Crystal record: InSeF (C2/m)

The starting structure is a calculated one from the Alexandria database (agm005605038).

The geometry is from r2SCAN+D3(BJ) (our DFT code, 500 eV cutoff) under symmetry constraints. Values from the hybrid HSE06+D3(BJ) (our DFT code), rVV10 (our DFT code) and the machine-learned potential SevenNet-l3i5+D3(BJ) follow a separate relaxation.

Computing times, on virtual CPUs of a shared AMD EPYC server
Method | k-points | One run
r2SCAN+D3(BJ) (our DFT code) | 7×5×7 | 51 s on 1 CPU
r2SCAN+D3(BJ) (VASP) | 7×5×7 | not given
rVV10 (our DFT code) | 7×5×7 | 32 s on 1 CPU
rSCAN (VASP) | 7×5×7 | not given
DD-RSH-CAM (our DFT code) | 4×3×4 | 52 s on 1 CPU
HSE06+D3(BJ) (our DFT code) | 4×3×4 | 49 s on 1 CPU
SevenNet-l3i5+D3(BJ) | n/a | under 1 s on 1 CPU
One run is the wall time to compute the 6-atom cell from scratch, at fixed geometry with those k-points, plus any analysis of its bands, orbitals and charges, which differs between methods. One run of DD-RSH-CAM (our DFT code) leaves out the run for its permittivity. Semilocal runs correct the energies, forces and stresses of HSE06+D3(BJ) (our DFT code) for a coarse k-mesh, and a single run's time leaves them out.

HSE06+D3(BJ) (our DFT code): In tests on layered crystals, this functional made a layer's own lattice about 1% too small, and put the layers about 3% too close. The HSE06+D3(BJ) k-mesh is coarse, which can put its gap about 0.05 eV off.

The crystal is monoclinic, C2/m (No. 12), with a = 12.171 Å, b = 3.853 Å, c = 5.942 Å, β = 113.4°. Its sites are F 4i (0.8158, 0, 0.136); Se 4i (0.5950, 0, 0.318); In 4i (0.2268, 0, 0.245). In has 3 F at 2.11 to 2.42 and 3 Se at 2.64 to 2.65 Å.

Property | r2SCAN+D3(BJ) | HSE06+D3(BJ) | rVV10 | SevenNet-l3i5+D3(BJ)
Band gap (eV) | 1.45 | 1.98 | 0.65 | n/a
Formation energy (eV/atom) | −1.594 | −1.470 | −1.393 | −1.426
Volume per atom (Å³) | 21.31 | 20.52 | 21.91 | 21.08
Bulk modulus (GPa) | n/a | 32 | 29 | n/a
Harmonic-mean electron mass (m_e) | 0.250 | 0.244 | 0.202 | n/a
Harmonic-mean hole mass (m_e) | 0.70 | 0.64 | 0.70 | n/a
Shear modulus (GPa) | n/a | 13 | 11 | n/a
Highest TO phonon at Γ (cm⁻¹) | 380 | 390 | 350 | 337

In r2SCAN+D3(BJ) the gap is indirect; the valence edge is mainly Se p. The hybrid DD-RSH-CAM in our DFT code disagrees on the band gap, giving 2.55 eV. The cohesive energies that follow leave out zero-point motion and spin-orbit coupling. Auxiliary-field quantum Monte Carlo (AFQMC, in our DFT code with VASP) gives a cohesive energy of 3.56 ± 0.11 eV/atom at the r2SCAN+D3(BJ) geometry, while PBEsol gives 3.72, r2SCAN gives 3.51, Hartree-Fock gives 2.11 and the RPA on Hartree-Fock's orbitals gives 3.18.

At 0 K, r2SCAN+D3(BJ) finds no imaginary vibration at the zone centre, though SevenNet-l3i5+D3(BJ) finds almost no stiffness against one strain.